Relaxed structures: Ge5Si2

Hydrostatic pressure was applied to Ge5Si2. The atoms and the lattice relaxed at each pressure.

Ge5Si2 (R3m), relaxed in r2SCAN (VASP):
{"group": "R3m", "cell": {"a": 3.96, "c": 67.86}, "sites": [["Ge", "3a", 0, 0, 0.1075], ["Ge", "3a", 0, 0, 0.1437], ["Ge", "3a", 0, 0, 0.2845], ["Ge", "3a", 0, 0, 0.4284], ["Ge", "3a", 0, 0, 0.5362], ["Ge", "3a", 0, 0, 0.6787], ["Ge", "3a", 0, 0, 0.7149], ["Ge", "3a", 0, 0, 0.8571], ["Ge", "3a", 0, 0, 0.9636], ["Ge", "3a", 0, 0, 0.9997], ["Si", "3a", 0, 0, 0.2491], ["Si", "3a", 0, 0, 0.3931], ["Si", "3a", 0, 0, 0.5716], ["Si", "3a", 0, 0, 0.8218]]}

Ge5Si2 (R3m), relaxed in PBEsol (VASP):
{"group": "R3m", "cell": {"a": 3.958, "c": 67.789}, "sites": [["Ge", "3a", 0, 0, 0.0003], ["Ge", "3a", 0, 0, 0.0364], ["Ge", "3a", 0, 0, 0.1429], ["Ge", "3a", 0, 0, 0.2851], ["Ge", "3a", 0, 0, 0.3213], ["Ge", "3a", 0, 0, 0.4638], ["Ge", "3a", 0, 0, 0.5716], ["Ge", "3a", 0, 0, 0.7155], ["Ge", "3a", 0, 0, 0.8563], ["Ge", "3a", 0, 0, 0.8925], ["Si", "3a", 0, 0, 0.1782], ["Si", "3a", 0, 0, 0.4283], ["Si", "3a", 0, 0, 0.6069], ["Si", "3a", 0, 0, 0.7509]]}

Ge5Si2 (R3m), at 1.5 GPa, relaxed in r2SCAN (VASP):
{"group": "R3m", "cell": {"a": 3.936, "c": 67.449}, "sites": [["Ge", "3a", 0, 0, 0.1075], ["Ge", "3a", 0, 0, 0.1437], ["Ge", "3a", 0, 0, 0.2846], ["Ge", "3a", 0, 0, 0.4284], ["Ge", "3a", 0, 0, 0.5362], ["Ge", "3a", 0, 0, 0.6787], ["Ge", "3a", 0, 0, 0.7149], ["Ge", "3a", 0, 0, 0.8571], ["Ge", "3a", 0, 0, 0.9636], ["Ge", "3a", 0, 0, 0.9997], ["Si", "3a", 0, 0, 0.2491], ["Si", "3a", 0, 0, 0.3931], ["Si", "3a", 0, 0, 0.5716], ["Si", "3a", 0, 0, 0.8218]]}

Ge5Si2 (R3m), at 1.5 GPa, relaxed in PBEsol (VASP):
{"group": "R3m", "cell": {"a": 3.933, "c": 67.365}, "sites": [["Ge", "3a", 0, 0, 0.1075], ["Ge", "3a", 0, 0, 0.1437], ["Ge", "3a", 0, 0, 0.2845], ["Ge", "3a", 0, 0, 0.4284], ["Ge", "3a", 0, 0, 0.5362], ["Ge", "3a", 0, 0, 0.6787], ["Ge", "3a", 0, 0, 0.7149], ["Ge", "3a", 0, 0, 0.8571], ["Ge", "3a", 0, 0, 0.9636], ["Ge", "3a", 0, 0, 0.9997], ["Si", "3a", 0, 0, 0.2491], ["Si", "3a", 0, 0, 0.3931], ["Si", "3a", 0, 0, 0.5717], ["Si", "3a", 0, 0, 0.8218]]}

Ge5Si2 (R3m), at 3 GPa, relaxed in r2SCAN (VASP):
{"group": "R3m", "cell": {"a": 3.915, "c": 67.072}, "sites": [["Ge", "3a", 0, 0, 0.1075], ["Ge", "3a", 0, 0, 0.1437], ["Ge", "3a", 0, 0, 0.2846], ["Ge", "3a", 0, 0, 0.4284], ["Ge", "3a", 0, 0, 0.5362], ["Ge", "3a", 0, 0, 0.6787], ["Ge", "3a", 0, 0, 0.7149], ["Ge", "3a", 0, 0, 0.8571], ["Ge", "3a", 0, 0, 0.9636], ["Ge", "3a", 0, 0, 0.9997], ["Si", "3a", 0, 0, 0.2491], ["Si", "3a", 0, 0, 0.3931], ["Si", "3a", 0, 0, 0.5717], ["Si", "3a", 0, 0, 0.8218]]}

Ge5Si2 (R3m), at 3 GPa, relaxed in PBEsol (VASP):
{"group": "R3m", "cell": {"a": 3.91, "c": 66.97}, "sites": [["Ge", "3a", 0, 0, 0.1075], ["Ge", "3a", 0, 0, 0.1437], ["Ge", "3a", 0, 0, 0.2845], ["Ge", "3a", 0, 0, 0.4284], ["Ge", "3a", 0, 0, 0.5362], ["Ge", "3a", 0, 0, 0.6787], ["Ge", "3a", 0, 0, 0.7149], ["Ge", "3a", 0, 0, 0.8571], ["Ge", "3a", 0, 0, 0.9636], ["Ge", "3a", 0, 0, 0.9997], ["Si", "3a", 0, 0, 0.2491], ["Si", "3a", 0, 0, 0.3931], ["Si", "3a", 0, 0, 0.5717], ["Si", "3a", 0, 0, 0.8218]]}

Ge5Si2 (R3m), at 4.5 GPa, relaxed in r2SCAN (VASP):
{"group": "R3m", "cell": {"a": 3.894, "c": 66.722}, "sites": [["Ge", "3a", 0, 0, 0.1075], ["Ge", "3a", 0, 0, 0.1437], ["Ge", "3a", 0, 0, 0.2846], ["Ge", "3a", 0, 0, 0.4284], ["Ge", "3a", 0, 0, 0.5362], ["Ge", "3a", 0, 0, 0.6787], ["Ge", "3a", 0, 0, 0.7149], ["Ge", "3a", 0, 0, 0.8571], ["Ge", "3a", 0, 0, 0.9636], ["Ge", "3a", 0, 0, 0.9997], ["Si", "3a", 0, 0, 0.2491], ["Si", "3a", 0, 0, 0.393], ["Si", "3a", 0, 0, 0.5717], ["Si", "3a", 0, 0, 0.8218]]}

Ge5Si2 (R3m), at 4.5 GPa, relaxed in PBEsol (VASP):
{"group": "R3m", "cell": {"a": 3.889, "c": 66.607}, "sites": [["Ge", "3a", 0, 0, 0.1075], ["Ge", "3a", 0, 0, 0.1437], ["Ge", "3a", 0, 0, 0.2845], ["Ge", "3a", 0, 0, 0.4284], ["Ge", "3a", 0, 0, 0.5362], ["Ge", "3a", 0, 0, 0.6787], ["Ge", "3a", 0, 0, 0.7149], ["Ge", "3a", 0, 0, 0.8571], ["Ge", "3a", 0, 0, 0.9636], ["Ge", "3a", 0, 0, 0.9997], ["Si", "3a", 0, 0, 0.2491], ["Si", "3a", 0, 0, 0.393], ["Si", "3a", 0, 0, 0.5717], ["Si", "3a", 0, 0, 0.8218]]}

Ge5Si2 (R3m), at 6 GPa, relaxed in r2SCAN (VASP):
{"group": "R3m", "cell": {"a": 3.875, "c": 66.397}, "sites": [["Ge", "3a", 0, 0, 0.1075], ["Ge", "3a", 0, 0, 0.1437], ["Ge", "3a", 0, 0, 0.2846], ["Ge", "3a", 0, 0, 0.4284], ["Ge", "3a", 0, 0, 0.5362], ["Ge", "3a", 0, 0, 0.6787], ["Ge", "3a", 0, 0, 0.7149], ["Ge", "3a", 0, 0, 0.8571], ["Ge", "3a", 0, 0, 0.9636], ["Ge", "3a", 0, 0, 0.9997], ["Si", "3a", 0, 0, 0.2491], ["Si", "3a", 0, 0, 0.393], ["Si", "3a", 0, 0, 0.5717], ["Si", "3a", 0, 0, 0.8217]]}

Ge5Si2 (R3m), at 6 GPa, relaxed in PBEsol (VASP):
{"group": "R3m", "cell": {"a": 3.87, "c": 66.27}, "sites": [["Ge", "3a", 0, 0, 0.1075], ["Ge", "3a", 0, 0, 0.1437], ["Ge", "3a", 0, 0, 0.2845], ["Ge", "3a", 0, 0, 0.4284], ["Ge", "3a", 0, 0, 0.5362], ["Ge", "3a", 0, 0, 0.6787], ["Ge", "3a", 0, 0, 0.7149], ["Ge", "3a", 0, 0, 0.8571], ["Ge", "3a", 0, 0, 0.9636], ["Ge", "3a", 0, 0, 0.9997], ["Si", "3a", 0, 0, 0.2491], ["Si", "3a", 0, 0, 0.393], ["Si", "3a", 0, 0, 0.5717], ["Si", "3a", 0, 0, 0.8217]]}
